Relaxed structures: Cu2InAlS2Se2

Hydrostatic pressure was applied to Cu2InAlS2Se2. The atoms and the lattice relaxed at each pressure.

Cu2InAlS2Se2 (P1), relaxed in PBEsol (VASP):
8
Lattice="5.512 0.0008 -0.0002 -0.0002 5.5152 -0.0016 -2.7175 -2.7525 5.5152" pbc="T T T"
Cu 5.496 5.504 0
Se 4.263 1.631 1.299
S 1.325 4.207 1.296
In 2.722 0.158 2.756
Cu 0.186 2.915 2.756
Se -1.256 -1.333 4.213
S 1.315 1.607 4.214
Al 0.031 0.234 5.513

Cu2InAlS2Se2 (P1), at 1.5 GPa, relaxed in HSE06 (VASP):
8
Lattice="5.5512 0.0011 0.0019 0.0001 5.5544 -0.0057 -2.7348 -2.7764 5.517" pbc="T T T"
Cu 5.536 0 0.003
Se 4.244 1.645 1.302
S 1.388 4.235 1.293
In 2.748 0.154 2.757
Cu 0.178 2.934 2.755
Se -1.263 -1.296 4.215
S 1.324 1.562 4.212
Al 0.037 0.226 5.513

Cu2InAlS2Se2 (P1), at 1.5 GPa, relaxed in PBEsol (VASP):
8
Lattice="5.4766 0.0009 0.0006 -0.0001 5.4794 -0.003 -2.6992 -2.7361 5.4816" pbc="T T T"
Cu 5.458 5.468 -0.001
Se 4.241 1.622 1.29
S 1.315 4.181 1.287
In 2.706 0.157 2.74
Cu 0.187 2.896 2.738
Se -1.249 -1.331 4.188
S 1.306 1.597 4.188
Al 0.031 0.229 5.479

Cu2InAlS2Se2 (P1), at 1.5 GPa, relaxed in r2SCAN (VASP):
8
Lattice="5.5105 0.001 0.0001 0 5.5128 -0.0025 -2.7165 -2.7524 5.504" pbc="T T T"
Cu 5.493 5.505 -0.001
Se 4.24 1.636 1.296
S 1.347 4.201 1.288
In 2.722 0.156 2.751
Cu 0.188 2.914 2.75
Se -1.251 -1.311 4.206
S 1.31 1.584 4.208
Al 0.033 0.23 5.502

Cu2InAlS2Se2 (P1), at 3 GPa, relaxed in HSE06 (VASP):
8
Lattice="5.5095 0.001 0.0022 0.0001 5.5129 -0.0065 -2.714 -2.7564 5.4803" pbc="T T T"
Cu 5.492 5.51 -0.003
Se 4.222 1.634 1.292
S 1.372 4.205 1.284
In 2.729 0.154 2.739
Cu 0.178 2.914 2.736
Se -1.255 -1.296 4.188
S 1.312 1.555 4.183
Al 0.037 0.222 5.476

Cu2InAlS2Se2 (P1), at 3 GPa, relaxed in PBEsol (VASP):
8
Lattice="5.4438 0.0007 0.0017 -0.0002 5.4463 -0.0045 -2.6819 -2.7211 5.4512" pbc="T T T"
Cu 5.423 5.433 -0.001
Se 4.22 1.614 1.283
S 1.306 4.158 1.279
In 2.693 0.157 2.725
Cu 0.189 2.88 2.722
Se -1.242 -1.329 4.165
S 1.297 1.588 4.164
Al 0.031 0.225 5.448

Cu2InAlS2Se2 (P1), at 3 GPa, relaxed in r2SCAN (VASP):
8
Lattice="5.4762 0.0007 0.0005 -0.0002 5.4783 -0.0034 -2.6991 -2.7359 5.4739" pbc="T T T"
Cu 5.458 5.471 -0.001
Se 4.218 1.626 1.289
S 1.335 4.176 1.28
In 2.705 0.155 2.736
Cu 0.187 2.894 2.733
Se -1.244 -1.309 4.183
S 1.302 1.577 4.185
Al 0.033 0.227 5.471

Cu2InAlS2Se2 (P1), at 4.5 GPa, relaxed in HSE06 (VASP):
8
Lattice="5.4782 0.0011 0.0023 0.0001 5.4806 -0.0075 -2.6984 -2.7414 5.455" pbc="T T T"
Cu 5.459 5.478 -0.003
Se 4.203 1.626 1.286
S 1.36 4.182 1.276
In 2.714 0.153 2.726
Cu 0.181 2.897 2.722
Se -1.249 -1.296 4.169
S 1.304 1.549 4.163
Al 0.036 0.219 5.451

Cu2InAlS2Se2 (P1), at 4.5 GPa, relaxed in PBEsol (VASP):
8
Lattice="5.4137 0.0007 0.0026 -0.0003 5.4159 -0.0065 -2.6661 -2.7079 5.4232" pbc="T T T"
Cu 5.389 5.402 -0.002
Se 4.201 1.607 1.276
S 1.297 4.138 1.27
In 2.682 0.156 2.712
Cu 0.192 2.865 2.707
Se -1.236 -1.329 4.145
S 1.288 1.577 4.142
Al 0.03 0.219 5.42

Cu2InAlS2Se2 (P1), at 4.5 GPa, relaxed in r2SCAN (VASP):
8
Lattice="5.4449 0.0007 0.0011 -0.0003 5.4462 -0.0058 -2.6829 -2.7223 5.4466" pbc="T T T"
Cu 5.425 5.443 -0.003
Se 4.197 1.618 1.283
S 1.322 4.153 1.27
In 2.69 0.152 2.723
Cu 0.194 2.875 2.718
Se -1.236 -1.31 4.16
S 1.294 1.567 4.165
Al 0.03 0.221 5.443

Cu2InAlS2Se2 (P1), at 6 GPa, relaxed in HSE06 (VASP):
8
Lattice="5.4309 0.0009 0.0031 0 5.4326 -0.0093 -2.6742 -2.7191 5.4147" pbc="T T T"
Cu 5.408 5.429 -0.004
Se 4.175 1.614 1.276
S 1.342 4.148 1.264
In 2.693 0.152 2.707
Cu 0.184 2.872 2.7
Se -1.238 -1.296 4.139
S 1.291 1.539 4.132
Al 0.034 0.213 5.41

Cu2InAlS2Se2 (P1), at 6 GPa, relaxed in PBEsol (VASP):
8
Lattice="5.3859 0.0008 0.0035 -0.0002 5.3878 -0.009 -2.6516 -2.6963 5.3972" pbc="T T T"
Cu 5.356 5.372 -0.004
Se 4.184 1.602 1.27
S 1.29 4.12 1.261
In 2.673 0.155 2.699
Cu 0.197 2.852 2.692
Se -1.231 -1.33 4.126
S 1.278 1.566 4.12
Al 0.028 0.212 5.394

Cu2InAlS2Se2 (P1), at 6 GPa, relaxed in r2SCAN (VASP):
8
Lattice="5.4157 0.0005 0.0016 -0.0005 5.4173 -0.0076 -2.668 -2.7095 5.421" pbc="T T T"
Cu 5.394 5.414 -0.004
Se 4.179 1.611 1.277
S 1.312 4.133 1.262
In 2.677 0.151 2.71
Cu 0.197 2.86 2.704
Se -1.231 -1.31 4.14
S 1.286 1.559 4.145
Al 0.029 0.217 5.417
